Relaxed structures from a DFT study of Mn on Zr's site in ZrO2 (P21/c)

They can include metastable forms and reference structures, such as a clean host or a free molecule. Learned potentials proposed many of the starting structures, and made any amorphous part.

A periodic cell (MnO48Zr23, charge +3), relaxed in r2SCAN:
72
Lattice="6.0144 -5.2253 -5.2696 6.0144 5.2253 -5.2696 3.4302 0 10.5104" pbc="T T T"
O 8.627 0.918 -7.147
Zr 10.286 -0.298 -6.808
Zr 7.437 2.33 -6.434
O 9.039 -1.775 -5.99
O 10.9 1.289 -5.449
O 11.401 -1.281 -5.155
O 6.244 -1.206 -5.185
O 6.267 4.646 -4.759
O 8.11 1.754 -4.45
O 7.808 -3.76 -4.331
Zr 9.884 2.748 -4.219
Zr 9.913 -2.372 -4.146
Zr 12.09 0.223 -3.797
Zr 6.918 0.204 -3.748
O 8.625 -0.958 -3.454
O 5.54 -4.014 -2.881
O 5.347 1.299 -2.756
O 10.487 1.302 -2.8
O 5.797 -1.39 -2.55
O 11.02 -1.37 -2.553
O 5.854 3.825 -2.473
O 12.806 0.928 -1.92
O 7.616 -4.493 -1.804
O 7.682 0.83 -1.83
O 2.519 0.917 -1.795
Zr 9.422 -0.231 -1.562
Zr 14.518 -0.11 -1.602
Zr 4.238 -0.213 -1.534
Zr 6.484 -2.812 -1.159
Zr 6.526 2.348 -1.11
O 8.241 -1.799 -0.888
O 8.249 3.465 -0.835
O 2.994 -1.647 -0.697
O 10.072 1.27 -0.151
O 4.897 1.265 -0.107
O 5.404 -1.293 0.078
O 10.556 -1.269 0.069
O 7.252 -3.513 0.724
O 12.437 1.677 0.733
O 7.237 1.732 0.815
Zr 8.956 -2.387 1.046
Zr 8.96 2.814 1.12
Zr 6.038 0.209 1.501
Zr 11.216 0.212 1.464
O 7.748 -0.9 1.806
Mn 1.117 0.172 1.757
O 7.797 4.366 1.787
O 12.895 -0.959 1.878
O 2.44 -0.872 1.867
O 9.659 -3.876 2.396
O 4.396 1.306 2.492
O 9.674 1.319 2.472
O 4.847 -1.353 2.703
O 10.088 -1.326 2.689
O 10.089 3.888 2.854
O 6.796 0.912 3.402
Zr 8.519 -0.181 3.706
Zr 3.457 -0.224 3.83
Zr 10.718 -2.779 4.019
Zr 5.61 -2.834 4.145
Zr 5.681 2.424 4.163
O 7.28 -1.642 4.468
O 7.478 3.535 4.504
O 9.042 -3.704 4.842
O 4.119 1.271 5.115
O 9.249 1.386 5.109
O 4.53 -1.28 5.413
O 6.424 1.731 6.079
Zr 8.122 -2.413 6.301
Zr 8.1 2.824 6.4
Zr 5.226 0.206 6.798
O 6.878 -0.955 7.137

A periodic cell (MnO48Zr23, charge +1, atomic moments summing to 2 μB), relaxed in r2SCAN:
72
Lattice="6.0144 -5.2253 -5.2696 6.0144 5.2253 -5.2696 3.4302 0 10.5104" pbc="T T T"
O 8.57 0.925 -7.106
Zr 10.256 -0.223 -6.798
Zr 7.374 2.416 -6.374
O 9.033 -1.748 -5.991
O 10.924 1.294 -5.441
O 6.252 -1.208 -5.155
O 11.373 -1.278 -5.146
O 6.262 4.191 -5.034
O 8.13 1.705 -4.475
O 7.806 -3.766 -4.448
Zr 9.831 2.822 -4.185
Zr 9.842 -2.382 -4.143
Zr 12.096 0.22 -3.764
Zr 6.912 0.235 -3.747
O 8.593 -0.958 -3.422
O 5.433 -3.985 -2.86
O 10.502 1.319 -2.791
O 5.363 1.374 -2.751
O 5.808 -1.36 -2.525
O 10.974 -1.361 -2.546
O 5.912 3.922 -2.498
O 7.665 -4.399 -1.898
O 12.854 0.928 -1.888
O 2.542 0.917 -1.845
O 7.69 0.877 -1.829
Zr 4.243 -0.209 -1.534
Zr 9.41 -0.222 -1.543
Zr 14.579 -0.187 -1.538
Zr 6.486 -2.833 -1.16
Zr 6.512 2.379 -1.093
O 8.219 -1.755 -0.841
O 3.059 -1.702 -0.78
O 8.204 3.513 -0.778
O 4.886 1.276 -0.118
O 10.075 1.276 -0.144
O 5.41 -1.277 0.1
O 10.547 -1.261 0.095
O 7.28 -3.552 0.716
O 7.246 1.712 0.794
O 12.433 1.694 0.763
Zr 8.962 -2.394 1.064
Zr 8.972 2.837 1.11
Zr 6.047 0.211 1.503
Zr 11.214 0.226 1.502
O 7.755 -0.914 1.824
Mn 0.981 0.06 1.809
O 7.766 4.314 1.846
O 2.538 -0.929 1.865
O 12.907 -0.937 1.881
O 9.659 -3.892 2.43
O 4.433 1.318 2.478
O 9.652 1.335 2.487
O 4.92 -1.349 2.732
O 10.1 -1.336 2.721
O 10.112 3.887 2.768
O 6.816 0.914 3.398
Zr 8.536 -0.194 3.719
Zr 3.418 -0.237 3.75
Zr 10.759 -2.823 4.063
Zr 5.636 -2.836 4.152
Zr 5.654 2.405 4.156
O 7.308 -1.658 4.475
O 7.375 3.544 4.474
O 9.093 -3.73 4.933
O 4.08 1.275 5.099
O 9.216 1.355 5.113
O 4.532 -1.275 5.385
O 6.426 1.733 6.037
Zr 8.139 -2.402 6.346
Zr 8.156 2.896 6.352
Zr 5.236 0.228 6.753
O 6.91 -0.908 7.098

A periodic cell (MnO48Zr23, charge +1, atomic moments summing to 3.8 μB), relaxed in r2SCAN:
72
Lattice="6.0144 -5.2253 -5.2696 6.0144 5.2253 -5.2696 3.4302 0 10.5104" pbc="T T T"
O 8.558 0.911 -7.083
Zr 10.26 -0.238 -6.792
Zr 7.296 -2.864 -6.379
Zr 7.355 2.427 -6.374
O 9.032 -1.762 -6.025
O 10.918 1.28 -5.429
O 11.366 -1.295 -5.16
O 6.243 -1.224 -5.153
O 6.279 4.157 -5.061
O 8.106 1.742 -4.452
O 7.962 -3.681 -4.395
Zr 9.78 -2.445 -4.15
Zr 9.83 2.827 -4.184
Zr 12.061 0.202 -3.771
Zr 6.899 0.234 -3.742
O 8.598 -0.926 -3.448
O 5.452 -3.97 -2.841
O 10.478 1.328 -2.791
O 5.352 1.389 -2.741
O 5.81 -1.354 -2.527
O 10.954 -1.363 -2.545
O 5.926 3.941 -2.516
O 7.675 -4.391 -1.881
O 12.809 0.898 -1.882
O 2.537 0.901 -1.83
O 7.679 0.878 -1.829
Zr 4.253 -0.211 -1.536
Zr 9.407 -0.222 -1.544
Zr 14.574 -0.161 -1.54
Zr 6.475 -2.83 -1.149
Zr 6.5 2.395 -1.096
O 8.213 -1.753 -0.846
O 3.063 -1.713 -0.8
O 8.219 3.508 -0.81
O 4.905 1.263 -0.111
O 10.065 1.267 -0.136
O 5.405 -1.285 0.098
O 10.544 -1.269 0.099
O 7.265 -3.545 0.733
O 7.26 1.715 0.792
O 12.404 1.707 0.785
Zr 8.972 -2.404 1.074
Zr 8.979 2.84 1.107
Zr 6.055 0.214 1.505
Zr 11.2 0.215 1.515
O 2.568 -0.874 1.83
O 7.764 -0.911 1.814
Mn 1.012 0.12 1.785
O 7.764 4.326 1.814
O 12.917 -0.922 1.86
O 9.662 -3.898 2.436
O 4.476 1.318 2.507
O 9.648 1.341 2.499
O 4.925 -1.353 2.726
O 10.097 -1.352 2.733
O 10.112 3.89 2.75
O 6.832 0.911 3.405
Zr 8.547 -0.205 3.725
Zr 3.435 -0.226 3.752
Zr 5.62 -2.843 4.148
Zr 5.653 2.411 4.148
O 7.294 -1.666 4.455
O 7.38 3.537 4.456
O 9.036 -3.763 4.929
O 4.08 1.275 5.112
O 9.214 1.333 5.125
O 4.535 -1.27 5.376
O 6.43 1.74 6.044
Zr 8.145 -2.433 6.326
Zr 8.177 2.909 6.344
Zr 5.238 0.228 6.756
O 6.925 -0.901 7.078

A periodic cell (MnO48Zr23, charge -1, atomic moments summing to 3.9 μB), relaxed in r2SCAN:
72
Lattice="6.0144 -5.2253 -5.2696 6.0144 5.2253 -5.2696 3.4302 0 10.5104" pbc="T T T"
O 8.544 0.907 -7.089
Zr 10.271 -0.235 -6.81
Zr 7.329 2.431 -6.363
Zr 7.341 -2.873 -6.349
O 9.066 -1.729 -6.081
O 10.916 1.282 -5.417
O 11.396 -1.271 -5.151
O 6.246 -1.237 -5.152
O 6.25 4.019 -5.138
O 8.05 -3.48 -4.454
O 8.09 1.756 -4.445
Zr 9.76 -2.426 -4.18
Zr 9.815 2.846 -4.181
Zr 12.055 0.209 -3.757
Zr 6.909 0.225 -3.746
O 8.64 -0.861 -3.452
O 5.455 -3.971 -2.819
O 5.344 1.325 -2.762
O 10.476 1.347 -2.779
O 5.828 -1.379 -2.528
O 10.964 -1.343 -2.521
O 5.797 3.829 -2.484
O 12.803 0.878 -1.854
O 7.706 -4.364 -1.789
O 2.54 0.872 -1.839
O 7.664 0.866 -1.818
Zr 4.254 -0.232 -1.549
Zr 9.401 -0.219 -1.539
Zr 14.579 -0.184 -1.531
Zr 6.492 -2.849 -1.133
Zr 6.474 2.388 -1.108
O 3.063 -1.732 -0.81
O 8.22 -1.748 -0.833
O 8.222 3.483 -0.827
O 4.909 1.26 -0.127
O 10.064 1.272 -0.132
O 5.398 -1.273 0.1
O 10.54 -1.265 0.11
O 7.24 -3.499 0.793
O 7.245 1.734 0.808
O 12.4 1.724 0.786
Zr 8.974 -2.399 1.092
Zr 8.967 2.847 1.095
Zr 6.054 0.226 1.508
Zr 11.204 0.227 1.523
O 7.775 -0.888 1.805
O 12.914 -0.889 1.813
O 2.596 -0.844 1.82
Mn 1.022 0.152 1.78
O 7.775 4.347 1.806
O 9.666 -3.899 2.446
O 4.483 1.334 2.5
O 9.629 1.352 2.499
O 4.943 -1.348 2.724
O 10.098 -1.348 2.739
O 10.119 3.887 2.725
O 6.817 0.895 3.414
Zr 3.415 -0.222 3.743
Zr 8.538 -0.22 3.725
Zr 5.629 -2.84 4.147
Zr 5.642 2.407 4.144
O 7.312 -1.692 4.441
O 7.35 3.525 4.443
O 9.074 -3.82 4.965
O 4.072 1.275 5.121
O 9.203 1.292 5.121
O 4.533 -1.267 5.367
O 6.412 1.737 6.043
Zr 8.162 -2.452 6.322
Zr 8.15 2.884 6.346
Zr 5.24 0.222 6.759
O 6.939 -0.911 7.064

A periodic cell (MnO48Zr23, charge -3, atomic moments summing to 2.1 μB), relaxed in r2SCAN:
72
Lattice="6.0144 -5.2253 -5.2696 6.0144 5.2253 -5.2696 3.4302 0 10.5104" pbc="T T T"
O 8.498 0.845 -7.048
Zr 10.29 -0.212 -6.827
Zr 7.318 2.424 -6.356
Zr 7.35 -2.869 -6.341
O 9.102 -1.76 -6.125
O 10.92 1.259 -5.388
O 11.42 -1.266 -5.16
O 6.263 -1.245 -5.152
O 6.243 3.964 -5.191
O 8.058 -3.415 -4.438
O 8.064 1.788 -4.414
Zr 9.781 -2.412 -4.19
Zr 9.825 2.868 -4.168
Zr 6.911 0.222 -3.746
Zr 12.058 0.221 -3.749
O 8.677 -0.811 -3.486
O 5.337 1.319 -2.76
O 10.47 1.361 -2.759
O 5.307 -3.889 -2.741
O 5.859 -1.364 -2.535
O 10.981 -1.342 -2.532
O 5.78 3.807 -2.495
O 2.521 0.835 -1.81
O 7.638 0.821 -1.781
O 12.783 0.831 -1.809
O 7.656 -4.416 -1.695
Zr 4.266 -0.238 -1.551
Zr 9.409 -0.219 -1.536
Zr 14.577 -0.199 -1.54
Zr 6.502 -2.875 -1.135
Zr 6.48 2.394 -1.108
O 3.082 -1.772 -0.85
O 8.26 -1.792 -0.872
O 8.254 3.414 -0.86
O 4.898 1.255 -0.125
O 10.041 1.267 -0.117
O 5.407 -1.26 0.082
O 10.555 -1.256 0.101
O 7.207 1.786 0.85
O 12.365 1.775 0.824
O 7.197 -3.419 0.864
Zr 8.983 -2.4 1.09
Zr 8.973 2.842 1.084
Zr 6.049 0.217 1.519
Zr 11.189 0.23 1.532
Mn 0.953 0.18 1.634
O 2.694 -0.846 1.796
O 7.83 -0.816 1.757
O 12.937 -0.845 1.763
O 7.812 4.407 1.758
O 9.657 -3.9 2.464
O 4.475 1.355 2.505
O 9.603 1.362 2.52
O 10.123 -1.366 2.733
O 5.024 -1.347 2.726
O 10.136 3.882 2.71
O 6.786 0.85 3.455
Zr 3.381 -0.22 3.705
Zr 8.541 -0.229 3.718
Zr 5.625 2.399 4.144
Zr 5.626 -2.832 4.153
O 7.349 -1.739 4.409
O 7.362 3.477 4.398
O 9.097 -3.869 5.017
O 4.053 1.273 5.134
O 9.186 1.268 5.138
O 4.537 -1.251 5.347
O 6.382 1.771 6.078
Zr 8.16 -2.454 6.344
Zr 8.146 2.879 6.341
Zr 5.221 0.219 6.751
O 6.963 -0.87 7.037

A periodic cell (MnO48Zr23, charge -3, atomic moments summing to 4 μB), relaxed in r2SCAN:
72
Lattice="6.0144 -5.2253 -5.2696 6.0144 5.2253 -5.2696 3.4302 0 10.5104" pbc="T T T"
O 8.496 0.847 -7.062
Zr 10.291 -0.206 -6.827
Zr 7.325 2.413 -6.362
Zr 7.349 -2.864 -6.348
O 9.091 -1.746 -6.121
O 10.93 1.248 -5.377
O 11.413 -1.272 -5.157
O 6.232 3.94 -5.198
O 6.263 -1.252 -5.15
O 8.076 -3.426 -4.46
O 8.086 1.762 -4.439
Zr 9.786 -2.407 -4.191
Zr 9.839 2.854 -4.162
Zr 6.911 0.226 -3.746
Zr 12.058 0.217 -3.746
O 8.665 -0.833 -3.47
O 5.335 1.326 -2.764
O 10.479 1.354 -2.754
O 5.267 -3.857 -2.703
O 5.861 -1.35 -2.533
O 10.978 -1.338 -2.527
O 5.776 3.823 -2.496
O 2.526 0.848 -1.821
O 12.795 0.844 -1.814
O 7.655 0.857 -1.806
O 7.679 -4.366 -1.733
Zr 4.261 -0.24 -1.549
Zr 9.406 -0.219 -1.534
Zr 14.574 -0.204 -1.536
Zr 6.492 -2.874 -1.13
Zr 6.471 2.396 -1.112
O 3.082 -1.766 -0.844
O 8.236 -1.756 -0.842
O 8.229 3.451 -0.841
O 4.903 1.257 -0.133
O 10.042 1.269 -0.119
O 5.401 -1.265 0.094
O 10.552 -1.261 0.103
O 7.215 -3.448 0.849
O 7.221 1.763 0.832
O 12.367 1.768 0.818
Zr 8.977 -2.396 1.092
Zr 8.971 2.844 1.091
Zr 6.05 0.217 1.518
Zr 11.192 0.23 1.523
Mn 0.961 0.18 1.556
O 2.728 -0.871 1.814
O 7.814 -0.837 1.778
O 12.932 -0.85 1.764
O 7.799 4.382 1.782
O 9.651 -3.897 2.471
O 4.485 1.356 2.498
O 9.605 1.357 2.514
O 10.118 -1.357 2.733
O 5.037 -1.347 2.735
O 10.134 3.886 2.712
O 6.798 0.861 3.451
Zr 3.375 -0.224 3.704
Zr 8.541 -0.23 3.723
Zr 5.621 2.395 4.142
Zr 5.624 -2.832 4.153
O 7.353 -1.74 4.417
O 7.35 3.485 4.409
O 9.111 -3.883 5.039
O 4.055 1.276 5.134
O 9.189 1.264 5.136
O 4.534 -1.263 5.361
O 6.383 1.762 6.071
Zr 8.138 2.873 6.34
Zr 8.153 -2.447 6.351
Zr 5.214 0.219 6.753
O 6.956 -0.873 7.039

A periodic cell (MnO48Zr23, charge -2, atomic moments summing to 4.8 μB), relaxed in r2SCAN:
72
Lattice="6.0144 -5.2253 -5.2696 6.0144 5.2253 -5.2696 3.4302 0 10.5104" pbc="T T T"
O 8.504 0.856 -7.071
Zr 10.291 -0.206 -6.821
Zr 7.333 2.417 -6.364
Zr 7.356 -2.863 -6.345
O 9.085 -1.735 -6.108
O 10.937 1.248 -5.372
O 6.261 -1.255 -5.152
O 11.412 -1.276 -5.153
O 6.23 3.939 -5.206
O 8.078 -3.439 -4.467
O 8.09 1.751 -4.451
Zr 9.78 -2.412 -4.19
Zr 9.835 2.849 -4.164
Zr 6.912 0.224 -3.75
Zr 12.055 0.215 -3.746
O 8.657 -0.846 -3.46
O 5.34 1.323 -2.768
O 10.481 1.351 -2.751
O 5.267 -3.856 -2.7
O 5.858 -1.345 -2.529
O 10.968 -1.339 -2.519
O 5.774 3.827 -2.499
O 2.533 0.86 -1.833
O 7.665 0.874 -1.819
O 12.807 0.868 -1.83
O 7.693 -4.343 -1.744
Zr 4.26 -0.239 -1.547
Zr 9.397 -0.217 -1.536
Zr 14.577 -0.203 -1.538
Zr 6.487 -2.871 -1.132
Zr 6.465 2.398 -1.118
O 3.077 -1.756 -0.836
O 8.223 -1.738 -0.826
O 8.212 3.471 -0.826
O 4.908 1.26 -0.134
O 10.054 1.272 -0.124
O 5.399 -1.265 0.098
O 10.546 -1.261 0.108
O 7.227 -3.466 0.841
O 7.233 1.743 0.816
O 12.378 1.75 0.807
Zr 8.973 -2.397 1.089
Zr 8.966 2.843 1.085
Zr 6.048 0.217 1.514
Zr 11.204 0.227 1.523
Mn 0.96 0.176 1.558
O 2.718 -0.892 1.828
O 7.797 -0.859 1.794
O 12.921 -0.868 1.781
O 7.784 4.358 1.799
O 9.655 -3.897 2.466
O 4.492 1.347 2.5
O 9.618 1.357 2.501
O 10.102 -1.354 2.735
O 5.03 -1.347 2.746
O 10.129 3.885 2.705
O 6.818 0.886 3.43
Zr 3.365 -0.219 3.702
Zr 8.541 -0.228 3.727
Zr 5.628 2.398 4.145
Zr 5.63 -2.829 4.153
O 7.344 -1.722 4.431
O 7.33 3.515 4.429
O 9.113 -3.882 5.032
O 4.067 1.281 5.132
O 9.195 1.265 5.125
O 4.523 -1.262 5.359
O 6.401 1.739 6.054
Zr 8.139 2.874 6.341
Zr 8.16 -2.45 6.357
Zr 5.222 0.217 6.758
O 6.946 -0.892 7.051

A periodic cell (MnO48Zr23, atomic moments summing to 2.9 μB), relaxed in r2SCAN:
72
Lattice="6.0144 -5.2253 -5.2696 6.0144 5.2253 -5.2696 3.4302 0 10.5104" pbc="T T T"
O 8.551 0.903 -7.08
Zr 10.255 -0.243 -6.791
Zr 7.299 -2.879 -6.368
Zr 7.353 2.423 -6.37
O 9.037 -1.77 -6.03
O 10.911 1.279 -5.426
O 11.367 -1.293 -5.158
O 6.244 -1.224 -5.151
O 6.28 4.141 -5.07
O 7.962 -3.647 -4.391
O 8.099 1.747 -4.45
Zr 9.758 -2.446 -4.152
Zr 9.821 2.831 -4.182
Zr 12.061 0.202 -3.769
Zr 6.904 0.236 -3.741
O 8.612 -0.903 -3.449
O 5.453 -3.961 -2.833
O 10.477 1.331 -2.788
O 5.353 1.391 -2.745
O 5.815 -1.354 -2.524
O 10.954 -1.364 -2.54
O 5.924 3.942 -2.515
O 7.676 -4.394 -1.868
O 12.803 0.89 -1.879
O 2.53 0.884 -1.833
O 7.672 0.87 -1.823
Zr 4.243 -0.215 -1.539
Zr 9.403 -0.224 -1.545
Zr 14.575 -0.163 -1.539
Zr 6.473 -2.832 -1.147
Zr 6.5 2.396 -1.098
O 8.219 -1.763 -0.849
O 3.067 -1.725 -0.801
O 8.224 3.498 -0.811
O 4.908 1.261 -0.117
O 10.066 1.267 -0.136
O 5.406 -1.285 0.099
O 10.543 -1.267 0.102
O 7.259 -3.54 0.737
O 7.255 1.723 0.792
O 12.402 1.711 0.785
Zr 8.97 -2.403 1.075
Zr 8.975 2.846 1.107
Zr 6.058 0.221 1.502
Zr 11.204 0.218 1.518
O 2.581 -0.863 1.832
O 7.769 -0.906 1.807
Mn 1.029 0.138 1.786
O 7.766 4.331 1.815
O 12.923 -0.91 1.857
O 9.666 -3.899 2.432
O 4.474 1.319 2.499
O 9.646 1.34 2.496
O 4.926 -1.354 2.726
O 10.096 -1.357 2.737
O 10.112 3.885 2.749
O 6.827 0.908 3.398
Zr 3.435 -0.232 3.749
Zr 8.538 -0.216 3.724
Zr 5.659 2.407 4.147
Zr 5.629 -2.844 4.151
O 7.291 -1.667 4.453
O 7.381 3.535 4.456
O 9.033 -3.772 4.927
O 4.081 1.273 5.106
O 9.21 1.326 5.122
O 4.534 -1.269 5.379
O 6.426 1.75 6.041
Zr 8.149 -2.433 6.322
Zr 8.174 2.913 6.343
Zr 5.251 0.234 6.755
O 6.935 -0.897 7.076

A periodic cell (MnO48Zr23, charge +2, atomic moments summing to 1.1 μB), relaxed in r2SCAN:
72
Lattice="6.0144 -5.2253 -5.2696 6.0144 5.2253 -5.2696 3.4302 0 10.5104" pbc="T T T"
O 8.573 0.93 -7.119
Zr 10.258 -0.237 -6.812
Zr 7.382 2.392 -6.386
O 9.034 -1.764 -5.98
O 10.914 1.294 -5.442
O 11.394 -1.268 -5.156
O 6.247 -1.226 -5.159
O 6.239 4.263 -4.992
O 8.131 1.701 -4.473
O 7.621 -3.822 -4.414
Zr 9.85 2.781 -4.207
Zr 9.91 -2.356 -4.144
Zr 12.102 0.229 -3.773
Zr 6.914 0.216 -3.747
O 8.604 -0.978 -3.428
O 5.406 -4.001 -2.864
O 10.503 1.311 -2.792
O 5.36 1.356 -2.753
O 11.003 -1.363 -2.551
O 5.796 -1.367 -2.529
O 5.881 3.906 -2.495
O 7.644 -4.423 -1.881
O 12.85 0.923 -1.893
O 2.52 0.919 -1.803
O 7.684 0.855 -1.833
Zr 9.41 -0.234 -1.551
Zr 14.552 -0.215 -1.569
Zr 4.239 -0.201 -1.526
Zr 6.489 -2.836 -1.172
Zr 6.518 2.367 -1.107
O 8.221 -1.767 -0.853
O 3.042 -1.688 -0.755
O 8.227 3.476 -0.818
O 10.071 1.27 -0.152
O 4.884 1.278 -0.111
O 5.403 -1.279 0.094
O 10.543 -1.268 0.085
O 7.265 -3.533 0.716
O 7.233 1.723 0.801
O 12.415 1.7 0.757
Zr 8.951 -2.389 1.057
Zr 8.973 2.818 1.099
Zr 6.04 0.204 1.504
Zr 11.21 0.223 1.486
O 7.751 -0.907 1.822
Mn 0.992 0.054 1.763
O 7.783 4.328 1.808
O 12.886 -0.952 1.88
O 2.441 -0.94 1.859
O 9.646 -3.875 2.435
O 4.408 1.319 2.479
O 9.647 1.327 2.482
O 4.866 -1.348 2.709
O 10.096 -1.326 2.715
O 10.106 3.878 2.776
O 6.788 0.885 3.414
Zr 8.526 -0.182 3.72
Zr 3.409 -0.216 3.771
Zr 10.749 -2.781 4.039
Zr 5.614 -2.839 4.143
Zr 5.651 2.399 4.17
O 7.322 -1.688 4.466
O 7.394 3.51 4.462
O 9.03 -3.725 4.892
O 4.072 1.269 5.113
O 9.223 1.354 5.115
O 4.535 -1.27 5.385
O 6.413 1.733 6.056
Zr 8.104 -2.39 6.367
Zr 8.145 2.885 6.364
Zr 5.215 0.232 6.774
O 6.893 -0.905 7.112

A periodic cell (MnO96Zr47, charge +3), relaxed in r2SCAN:
144
Lattice="-4.2916 10.4506 -5.2504 -4.2916 -10.4506 -5.2504 -6.8758 0 10.5295" pbc="T T T"
O -8.308 -0.591 -9.982
Mn -7.465 0.18 -8.734
O -9.038 1.217 -8.117
O -8.722 -1.37 -7.703
O -6.917 -4.339 -7.062
O -6.977 0.742 -7.028
Zr -10.318 -0.241 -6.76
Zr -8.097 -2.842 -6.314
Zr -8.116 2.418 -6.343
O -6.347 -1.751 -6.051
O -6.36 3.442 -6.087
O -4.698 -8.955 -5.641
O -4.523 -3.956 -5.357
O -9.67 1.278 -5.402
O -4.536 1.27 -5.352
O -4.484 6.603 -5.36
O -9.196 -1.272 -5.103
O -7.336 -3.491 -4.404
O -7.344 1.726 -4.448
O -7.335 6.997 -4.384
Zr -5.613 -7.641 -4.182
Zr -10.763 -2.4 -4.121
Zr -5.609 -2.418 -4.114
Zr -5.639 2.846 -4.132
Zr -5.646 8.069 -4.077
Zr -8.523 -5.024 -3.714
Zr -3.391 -5.021 -3.719
Zr -8.518 0.205 -3.716
Zr -3.405 0.238 -3.726
Zr -8.55 5.443 -3.701
Zr -3.398 5.457 -3.707
O -6.8 -6.115 -3.426
O -11.991 -0.923 -3.359
O -6.78 -0.877 -3.429
O -6.816 4.361 -3.439
O -10.1 -3.891 -2.711
O -4.927 -3.893 -2.715
O -10.107 1.327 -2.735
O -4.985 1.358 -2.734
O -4.972 6.567 -2.714
O -4.5 -6.619 -2.51
O -9.63 -1.347 -2.488
O -4.444 -1.346 -2.485
O -9.638 3.874 -2.489
O -4.483 3.902 -2.51
O -2.672 0.906 -1.853
O -7.775 -4.358 -1.79
O -2.605 -4.346 -1.785
O -12.948 0.904 -1.765
O -7.782 0.857 -1.793
O -7.795 6.104 -1.789
Zr -6.053 -5.448 -1.512
Zr -11.207 -0.206 -1.503
Zr -6.038 -0.22 -1.507
Zr -6.066 5.017 -1.502
Zr -8.937 -2.824 -1.097
Zr -3.775 -2.814 -1.068
Zr -8.954 2.376 -1.098
Zr -3.851 2.423 -1.091
Zr -8.976 7.62 -1.076
O -7.245 -6.943 -0.769
O -7.217 -1.746 -0.796
O -7.245 3.477 -0.808
O -2.127 3.543 -0.796
O -7.245 8.738 -0.774
O -12.439 -1.659 -0.687
O -1.942 -1.714 -0.748
O -12.444 3.438 -0.674
O -5.346 -3.951 -0.098
O -10.564 -3.933 -0.085
O -10.577 1.275 -0.079
O -5.392 1.27 -0.1
O -10.543 6.478 -0.093
O -5.383 6.489 -0.088
O -10.057 -6.479 0.112
O -4.893 -6.504 0.121
O -10.059 -1.272 0.132
O -4.883 -1.269 0.137
O -10.074 3.941 0.148
O -4.921 3.951 0.123
O -8.196 -8.754 0.818
O -8.208 -3.501 0.834
O -8.239 1.737 0.839
O -3.039 1.713 0.793
O -8.21 6.965 0.835
O -13.387 -3.403 0.879
O -13.66 1.467 0.981
Zr -6.478 -7.634 1.112
Zr -11.571 -2.475 1.093
Zr -6.473 -2.398 1.126
Zr -6.487 2.818 1.113
Zr -11.57 2.86 1.154
Zr -9.372 -5.023 1.541
Zr -9.399 0.211 1.537
Zr -4.245 0.23 1.542
Zr -9.375 5.447 1.517
O -7.69 -0.887 1.833
O -7.657 4.352 1.825
O -7.695 -6.162 1.883
O -13.017 -0.86 1.913
O -2.521 -0.89 1.865
O -12.859 4.263 1.886
O -10.949 -3.906 2.536
O -5.843 -3.897 2.536
O -11.069 1.315 2.53
O -5.82 1.329 2.521
O -10.955 6.538 2.525
O -10.517 -6.577 2.731
O -10.6 -1.359 2.738
O -10.479 3.871 2.748
O -5.327 3.864 2.744
O -5.352 -1.343 2.775
O -10.525 9.107 2.891
O -3.427 0.923 3.415
O -8.652 -4.391 3.48
O -8.705 0.848 3.463
O -8.605 6.115 3.453
Zr -6.866 4.987 3.722
Zr -6.927 -5.471 3.766
Zr -12.081 -5.429 3.754
Zr -6.931 -0.225 3.752
Zr -12.061 5.021 3.762
Zr -12.005 -0.242 3.858
Zr -9.895 -8.024 4.07
Zr -9.756 7.567 4.133
Zr -9.817 -2.861 4.183
Zr -9.827 2.403 4.178
Zr -4.658 2.378 4.154
O -8.104 3.491 4.426
O -8.113 -1.755 4.465
O -6.246 1.269 5.117
O -10.906 -6.482 5.386
O -10.899 -1.276 5.405
O -5.797 -1.282 5.427
O -10.946 4.002 5.384
O -9.063 -3.522 6.099
O -9.093 1.761 6.077
Zr -7.356 2.845 6.329
Zr -7.359 -2.4 6.402
Zr -5.097 0.21 6.787
O -8.535 -0.853 7.074
O -8.536 4.38 7.065
O -6.665 1.34 7.686
Zr -7.831 -0.118 8.952
